Monoclinic Hf2TiS3Se3 from first principles

The starting structure is that of HfS2 (P-3m1), with 1/2 of the S replaced by Se and 1/3 of the Hf replaced by Ti in one ordered arrangement.

VASP relaxed the cell in r2SCAN+D3(BJ), with PBE PAW potentials (S, Ti_sv, Se, Hf_pv), a 450 eV cutoff, Gaussian smearing of 0.02 eV. That geometry also served for the hybrid HSE06 (VASP). A copy was also relaxed with rev-vdW-DF2 (VASP).

Computing times, on virtual CPUs of a shared Intel Xeon server
Method | k-points | One run
r2SCAN+D3(BJ) (VASP) | 8×5×8 | not given
r2SCAN+D3(BJ) (GPAW) | 8×5×8 | 16 min on 8 CPUs
rev-vdW-DF2 (VASP) | 8×5×8 | not given
HSE06 (VASP) | 4×3×4 | not given
One run is the wall time to compute the 9-atom cell from scratch, at fixed geometry with those k-points, plus any analysis of its bands, orbitals and charges, which differs between methods.

The formation energy's elemental references include the S8 molecule.

data_Hf2TiS3Se3
_symmetry_space_group_name_H-M 'Cm'
_symmetry_Int_Tables_number 8
_cell_length_a 18.808
_cell_length_b 3.62
_cell_length_c 5.992
_cell_angle_alpha 90
_cell_angle_beta 90.39
_cell_angle_gamma 90
loop_
_atom_site_label
_atom_site_fract_x
_atom_site_fract_y
_atom_site_fract_z
S1 0.8891 0 0.2354
S2 0.4433 0 0.7549
S3 0.7744 0 0.765
Ti1 0.668 0 0.9988
Se1 0.2204 0 0.2565
Se2 0.5589 0 0.2554
Se3 0.1147 0 0.7457
Hf1 0.9986 0 0.9929
Hf2 0.3326 0 0.9954

Ti has 1 S at 2.45 and 5 Se at 2.56 to 2.57 Å.

Property | r2SCAN+D3(BJ) | HSE06 | rev-vdW-DF2
Band gap (eV) | 0.45 | 0.92 | 0.09
Formation energy (eV/atom) | −1.629 | n/a | −1.457
Volume per atom (Å³) | 22.66 | n/a | 22.42
Harmonic-mean electron mass (m_e) | 0.556 | n/a | n/a
Harmonic-mean hole mass (m_e) | 0.26 | n/a | n/a

In r2SCAN+D3(BJ) the gap is indirect; the valence edge is mainly Se p and S p; the conduction edge is mainly Ti d.